Relaxed structures: CoAl6Ge2

A uniaxial stress strained CoAl6Ge2 along [11-20]. Positive strain is tensile. Indices refer to the conventional cell of the ordered crystal (P-6). The atoms and the rest of the lattice relaxed, so that the only stress is the imposed one.

CoAl6Ge2 (P-6), relaxed in PBEsol (VASP):
{"group": "P-6", "cell": {"a": 6.699, "c": 3.75}, "sites": [["Al", "3j", 0.4451, 0.378, 0], ["Al", "3k", 0.2878, 0.0149, 0.5], ["Co", "1f", "2/3", "1/3", 0.5], ["Ge", "1a", 0, 0, 0], ["Ge", "1d", "1/3", "2/3", 0.5]]}

CoAl6Ge2 (P-6), -1.5% uniaxial strain along [11-20], relaxed in r2SCAN (VASP):
{"group": "Pm", "cell": {"a": 6.589, "b": 3.785, "c": 6.705, "beta": 119.31}, "sites": [["Al", "1a", 0.0705, 0, 0.6283], ["Al", "1a", 0.3765, 0, 0.4482], ["Al", "1a", 0.5532, 0, 0.9227], ["Al", "1b", 0.0176, 0.5, 0.2945], ["Al", "1b", 0.2728, 0.5, 0.9827], ["Al", "1b", 0.7138, 0.5, 0.7227], ["Co", "1b", 0.334, 0.5, 0.6669], ["Ge", "1a", 0.9998, 0, 0.0039], ["Ge", "1b", 0.6618, 0.5, 0.3302]]}

CoAl6Ge2 (P-6), -1.5% uniaxial strain along [11-20], relaxed in PBEsol (VASP):
{"group": "Pm", "cell": {"a": 6.599, "b": 3.756, "c": 6.719, "beta": 119.33}, "sites": [["Al", "1a", 0.0633, 0, 0.6221], ["Al", "1a", 0.3823, 0, 0.4478], ["Al", "1a", 0.5541, 0, 0.9292], ["Al", "1b", 0.0181, 0.5, 0.2915], ["Al", "1b", 0.2694, 0.5, 0.9819], ["Al", "1b", 0.717, 0.5, 0.726], ["Co", "1b", 0.3341, 0.5, 0.6671], ["Ge", "1a", 0.0001, 0, 0.0043], ["Ge", "1b", 0.6616, 0.5, 0.33]]}

CoAl6Ge2 (P-6), -3% uniaxial strain along [11-20], relaxed in r2SCAN (VASP):
{"group": "Pm", "cell": {"a": 6.488, "b": 3.78, "c": 6.736, "beta": 118.35}, "sites": [["Al", "1a", 0.0674, 0, 0.6303], ["Al", "1a", 0.3822, 0, 0.4507], ["Al", "1a", 0.5518, 0, 0.9184], ["Al", "1b", 0.0224, 0.5, 0.2994], ["Al", "1b", 0.2673, 0.5, 0.9796], ["Al", "1b", 0.7197, 0.5, 0.7202], ["Co", "1b", 0.3351, 0.5, 0.6675], ["Ge", "1a", 0.9991, 0, 0.0094], ["Ge", "1b", 0.6551, 0.5, 0.3244]]}

CoAl6Ge2 (P-6), -3% uniaxial strain along [11-20], relaxed in PBEsol (VASP):
{"group": "Pm", "cell": {"a": 6.498, "b": 3.736, "c": 6.779, "beta": 118.31}, "sites": [["Al", "1a", 0.0591, 0, 0.6241], ["Al", "1a", 0.3872, 0, 0.4508], ["Al", "1a", 0.5535, 0, 0.9243], ["Al", "1b", 0.0227, 0.5, 0.297], ["Al", "1b", 0.2648, 0.5, 0.9785], ["Al", "1b", 0.7233, 0.5, 0.7228], ["Co", "1b", 0.335, 0.5, 0.6677], ["Ge", "1a", 0.0004, 0, 0.0108], ["Ge", "1b", 0.654, 0.5, 0.324]]}

CoAl6Ge2 (P-6), -4.5% uniaxial strain along [11-20], relaxed in r2SCAN (VASP):
{"group": "Pm", "cell": {"a": 6.388, "b": 3.758, "c": 6.816, "beta": 117.02}, "sites": [["Al", "1a", 0.0641, 0, 0.6344], ["Al", "1a", 0.3889, 0, 0.453], ["Al", "1a", 0.5498, 0, 0.91], ["Al", "1b", 0.0274, 0.5, 0.3062], ["Al", "1b", 0.262, 0.5, 0.9762], ["Al", "1b", 0.7274, 0.5, 0.7169], ["Co", "1b", 0.336, 0.5, 0.6678], ["Ge", "1a", 0.9988, 0, 0.0172], ["Ge", "1b", 0.6456, 0.5, 0.3183]]}

CoAl6Ge2 (P-6), -4.5% uniaxial strain along [11-20], relaxed in PBEsol (VASP):
{"group": "Pm", "cell": {"a": 6.398, "b": 3.7, "c": 6.882, "beta": 117.15}, "sites": [["Al", "1a", 0.0537, 0, 0.6261], ["Al", "1a", 0.3925, 0, 0.4534], ["Al", "1a", 0.553, 0, 0.9171], ["Al", "1b", 0.027, 0.5, 0.3036], ["Al", "1b", 0.2604, 0.5, 0.9747], ["Al", "1b", 0.7312, 0.5, 0.7195], ["Co", "1b", 0.3359, 0.5, 0.6682], ["Ge", "1a", 0.0014, 0, 0.0193], ["Ge", "1b", 0.645, 0.5, 0.3181]]}

CoAl6Ge2 (P-6), -4.5% uniaxial strain along [11-20], other dimensions held, relaxed in r2SCAN (VASP):
{"group": "Pm", "cell": {"a": 6.388, "b": 3.784, "c": 6.615, "beta": 118.87}, "sites": [["Al", "1a", 0.0651, 0, 0.4502], ["Al", "1a", 0.3732, 0, 0.9258], ["Al", "1a", 0.5627, 0, 0.623], ["Al", "1b", 0.0038, 0.5, 0.7259], ["Al", "1b", 0.2717, 0.5, 0.2933], ["Al", "1b", 0.7137, 0.5, 0.9789], ["Co", "1b", 0.3324, 0.5, 0.6672], ["Ge", "1a", 0.0085, 0, 0.0089], ["Ge", "1b", 0.669, 0.5, 0.3267]]}

CoAl6Ge2 (P-6), -4.5% uniaxial strain along [11-20], other dimensions held, relaxed in PBEsol (VASP):
{"group": "Pm", "cell": {"a": 6.398, "b": 3.75, "c": 6.625, "beta": 118.87}, "sites": [["Al", "1a", 0.0602, 0, 0.4494], ["Al", "1a", 0.3779, 0, 0.9317], ["Al", "1a", 0.5631, 0, 0.6177], ["Al", "1b", 0.0047, 0.5, 0.7285], ["Al", "1b", 0.2693, 0.5, 0.2909], ["Al", "1b", 0.7151, 0.5, 0.9788], ["Co", "1b", 0.3328, 0.5, 0.6671], ["Ge", "1a", 0.0077, 0, 0.0085], ["Ge", "1b", 0.6693, 0.5, 0.3273]]}
